Orthorhombic Pb3STe2 from first principles

This crystal was modelled from Pb3SeTe2 (I4/mmm; itself made from PbTe by substitution) by replacing Se by S, then rearranging the S and Te atoms into a pattern of space group Cmmm.

Structure relaxed by PBEsol in a DFT program. Also run on that structure: r2SCAN+rVV10. Relaxed separately: the machine-learned potential PET-OMat-S.

Computing times, on virtual CPUs of a shared Intel Xeon (Granite Rapids) server
Method | k-points | One run
PBEsol | 4×4×4 | 2.9 min on 1 CPU
r2SCAN+rVV10 | 4×4×4 | 3.7 min on 2 CPUs
PET-OMat-S | n/a | under 1 s on 1 CPU
One run is the wall time to compute the 12-atom cell from scratch, at fixed geometry with those k-points, plus any analysis of its bands, orbitals and charges, which differs between methods.

A machine-learned potential finds that this structure, once disturbed, distorts and gains at least 21 meV per atom. Spin-orbit coupling is left out of the properties listed below, though the crystal holds Pb and Te. The formation energy's elemental references include the S8 molecule.

data_Pb3STe2
_symmetry_space_group_name_H-M 'Cmmm'
_symmetry_Int_Tables_number 65
_cell_length_a 6.301
_cell_length_b 18.787
_cell_length_c 6.3
_cell_angle_alpha 90
_cell_angle_beta 90
_cell_angle_gamma 90
loop_
_atom_site_label
_atom_site_fract_x
_atom_site_fract_y
_atom_site_fract_z
Te1 0 0 0
Te2 0 0.5 0.5
S1 0 0.3335 0
Te3 0 0.1671 0.5
Pb1 0 0.5 0
Pb2 0 0 0.5
Pb3 0 0.178 0
Pb4 0 0.3339 0.5

Property | PBEsol | PET-OMat-S | r2SCAN+rVV10
Band gap (eV) | 0.00 | n/a | 0.21
Formation energy (eV/atom) | −0.372 | −0.408 | n/a
Volume per atom (Å³) | 31.07 | 32.91 | n/a

It has no band gap in PBEsol. The hybrid PBEsol0 in a DFT program has no result, as its electronic state failed the program's own checks.

At 0 K, PET-OMat-S finds it unstable, with imaginary vibration at the zone centre (down to 83i cm⁻¹). In PBEsol another ordering, of space group Cmcm, lies 17 meV/atom lower.